Relaxed structures: Ba3SrO4

In Ba3SrO4, every Sr atom was replaced by Mg, Ca or Cd. Each began in the structure of Ba3SrO4, and the atoms and the lattice relaxed within its symmetry.

Ba3SrO4 (Cmmm), relaxed in r2SCAN (our DFT code):
{"group": "Cmmm", "cell": {"a": 7.719, "b": 10.902, "c": 3.853}, "sites": [["Ba", "2a", 0, 0, 0], ["Ba", "4f", 0.25, 0.25, 0.5], ["O", "4h", 0.2405, 0.5, 0.5], ["O", "4i", 0, 0.2559, 0], ["Sr", "2b", 0, 0.5, 0]]}

Ba3SrO4 (Cmmm), relaxed in SOGGA (VASP):
{"group": "Cmmm", "cell": {"a": 7.632, "b": 10.78, "c": 3.81}, "sites": [["Ba", "2a", 0, 0, 0], ["Ba", "4f", 0.25, 0.25, 0.5], ["O", "4h", 0.2412, 0.5, 0.5], ["O", "4i", 0, 0.2554, 0], ["Sr", "2b", 0, 0.5, 0]]}

Ba3SrO4 (Cmmm), relaxed in r2SCAN+D3(BJ) (our DFT code):
{"group": "Cmmm", "cell": {"a": 7.69, "b": 10.861, "c": 3.838}, "sites": [["Ba", "2a", 0, 0, 0], ["Ba", "4f", 0.25, 0.25, 0.5], ["O", "4h", 0.2403, 0.5, 0.5], ["O", "4i", 0, 0.256, 0], ["Sr", "2b", 0, 0.5, 0]]}

Ba3SrO4 (Cmmm), relaxed in PBEsol+D3 (SIESTA):
{"group": "Cmmm", "cell": {"a": 7.633, "b": 10.779, "c": 3.811}, "sites": [["Ba", "2a", 0, 0, 0], ["Ba", "4f", 0.25, 0.25, 0.5], ["O", "4h", 0.2406, 0.5, 0.5], ["O", "4i", 0, 0.2556, 0], ["Sr", "2b", 0, 0.5, 0]]}

Ba3MgO4 (Cmmm), unstable to distortion according to a learned potential, relaxed in PBEsol (our DFT code):
{"group": "Cmmm", "cell": {"a": 7.395, "b": 10.283, "c": 3.841}, "sites": [["Ba", "2a", 0, 0, 0], ["Ba", "4f", 0.25, 0.25, 0.5], ["Mg", "2b", 0, 0.5, 0], ["O", "4h", 0.2421, 0, 0.5], ["O", "4i", 0, 0.2975, 0]]}

Ba3MgO4 (Cmmm), unstable to distortion according to a learned potential, relaxed in SOGGA (VASP):
{"group": "Cmmm", "cell": {"a": 7.348, "b": 10.278, "c": 3.823}, "sites": [["Ba", "2a", 0, 0, 0], ["Ba", "4f", 0.25, 0.25, 0.5], ["Mg", "2b", 0, 0.5, 0], ["O", "4h", 0.2441, 0, 0.5], ["O", "4i", 0, 0.2972, 0]]}

Ba3MgO4 (Cmmm), unstable to distortion according to a learned potential, relaxed in r2SCAN+D3(BJ) (our DFT code):
{"group": "Cmmm", "cell": {"a": 7.411, "b": 10.331, "c": 3.858}, "sites": [["Ba", "2a", 0, 0, 0], ["Ba", "4f", 0.25, 0.25, 0.5], ["Mg", "2b", 0, 0.5, 0], ["O", "4h", 0.2438, 0, 0.5], ["O", "4i", 0, 0.2999, 0]]}

Ba3MgO4 (Cmmm), unstable to distortion according to a learned potential, relaxed in PBEsol+D3 (SIESTA):
{"group": "Cmmm", "cell": {"a": 7.362, "b": 10.334, "c": 3.806}, "sites": [["Ba", "2a", 0, 0, 0], ["Ba", "4f", 0.25, 0.25, 0.5], ["Mg", "2b", 0, 0.5, 0], ["O", "4h", 0.2479, 0.5, 0.5], ["O", "4i", 0, 0.2905, 0]]}

Ba3CaO4 (Cmmm), unstable to distortion according to a learned potential, relaxed in SOGGA (VASP):
{"group": "Cmmm", "cell": {"a": 7.53, "b": 10.612, "c": 3.763}, "sites": [["Ba", "2a", 0, 0, 0], ["Ba", "4f", 0.25, 0.25, 0.5], ["Ca", "2b", 0, 0.5, 0], ["O", "4h", 0.2359, 0.5, 0.5], ["O", "4i", 0, 0.2639, 0]]}

Ba3CaO4 (Cmmm), unstable to distortion according to a learned potential, relaxed in r2SCAN+D3(BJ) (our DFT code):
{"group": "Cmmm", "cell": {"a": 7.585, "b": 10.688, "c": 3.789}, "sites": [["Ba", "2a", 0, 0, 0], ["Ba", "4f", 0.25, 0.25, 0.5], ["Ca", "2b", 0, 0.5, 0], ["O", "4h", 0.2347, 0.5, 0.5], ["O", "4i", 0, 0.2646, 0]]}

Ba3CaO4 (Cmmm), unstable to distortion according to a learned potential, relaxed in PBEsol+D3 (SIESTA):
{"group": "Cmmm", "cell": {"a": 7.533, "b": 10.613, "c": 3.766}, "sites": [["Ba", "2a", 0, 0, 0], ["Ba", "4f", 0.25, 0.25, 0.5], ["Ca", "2b", 0, 0.5, 0], ["O", "4h", 0.2344, 0.5, 0.5], ["O", "4i", 0, 0.2632, 0]]}

Ba3CdO4 (Cmmm), unstable to distortion according to a learned potential, relaxed in r2SCAN (our DFT code) (doubtful: two programs disagree under PBEsol):
{"group": "Cmmm", "cell": {"a": 7.654, "b": 10.323, "c": 3.946}, "sites": [["Ba", "2a", 0, 0, 0], ["Ba", "4f", 0.25, 0.25, 0.5], ["Cd", "2b", 0, 0.5, 0], ["O", "4h", 0.2321, 0, 0.5], ["O", "4i", 0, 0.2833, 0]]}

Ba3CdO4 (Cmmm), unstable to distortion according to a learned potential, relaxed in SOGGA (VASP):
{"group": "Cmmm", "cell": {"a": 7.508, "b": 10.265, "c": 3.885}, "sites": [["Ba", "2a", 0, 0, 0], ["Ba", "4f", 0.25, 0.25, 0.5], ["Cd", "2b", 0, 0.5, 0], ["O", "4h", 0.2361, 0, 0.5], ["O", "4i", 0, 0.2783, 0]]}

Ba3CdO4 (Cmmm), unstable to distortion according to a learned potential, relaxed in r2SCAN+D3(BJ) (our DFT code):
{"group": "Cmmm", "cell": {"a": 7.571, "b": 10.34, "c": 3.914}, "sites": [["Ba", "2a", 0, 0, 0], ["Ba", "4f", 0.25, 0.25, 0.5], ["Cd", "2b", 0, 0.5, 0], ["O", "4h", 0.2372, 0, 0.5], ["O", "4i", 0, 0.2812, 0]]}

Ba3CdO4 (Cmmm), unstable to distortion according to a learned potential, relaxed in PBEsol+D3 (SIESTA):
{"group": "Cmmm", "cell": {"a": 7.443, "b": 10.427, "c": 3.829}, "sites": [["Ba", "2a", 0, 0, 0], ["Ba", "4f", 0.25, 0.25, 0.5], ["Cd", "2b", 0, 0.5, 0], ["O", "4h", 0.2474, 0.5, 0.5], ["O", "4i", 0, 0.2671, 0]]}

Ba3CdO4 (Cmmm), held on the lattice of Ba3SrO4, relaxed in r2SCAN (our DFT code):
{"group": "Cmmm", "cell": {"a": 7.719, "b": 10.902, "c": 3.853}, "sites": [["Ba", "2a", 0, 0, 0], ["Ba", "4f", 0.25, 0.25, 0.5], ["Cd", "2b", 0, 0.5, 0], ["O", "4h", 0.2268, 0.5, 0.5], ["O", "4i", 0, 0.246, 0]]}

Ba3CdO4 (Cmmm), held on the lattice of Ba3SrO4, relaxed in SOGGA (VASP):
{"group": "Cmmm", "cell": {"a": 7.632, "b": 10.78, "c": 3.81}, "sites": [["Ba", "2a", 0, 0, 0], ["Ba", "4f", 0.25, 0.25, 0.5], ["Cd", "2b", 0, 0.5, 0], ["O", "4h", 0.2286, 0.5, 0.5], ["O", "4i", 0, 0.2444, 0]]}

Ba3CdO4 (Cmmm), held on the lattice of Ba3SrO4, relaxed in r2SCAN+D3(BJ) (our DFT code):
{"group": "Cmmm", "cell": {"a": 7.69, "b": 10.861, "c": 3.838}, "sites": [["Ba", "2a", 0, 0, 0], ["Ba", "4f", 0.25, 0.25, 0.5], ["Cd", "2b", 0, 0.5, 0], ["O", "4h", 0.2276, 0.5, 0.5], ["O", "4i", 0, 0.2474, 0]]}

Ba3CdO4 (Cmmm), held on the lattice of Ba3SrO4, relaxed in PBEsol+D3 (SIESTA):
{"group": "Cmmm", "cell": {"a": 7.633, "b": 10.779, "c": 3.811}, "sites": [["Ba", "2a", 0, 0, 0], ["Ba", "4f", 0.25, 0.25, 0.5], ["Cd", "2b", 0, 0.5, 0], ["O", "4h", 0.2329, 0.5, 0.5], ["O", "4i", 0, 0.2491, 0]]}
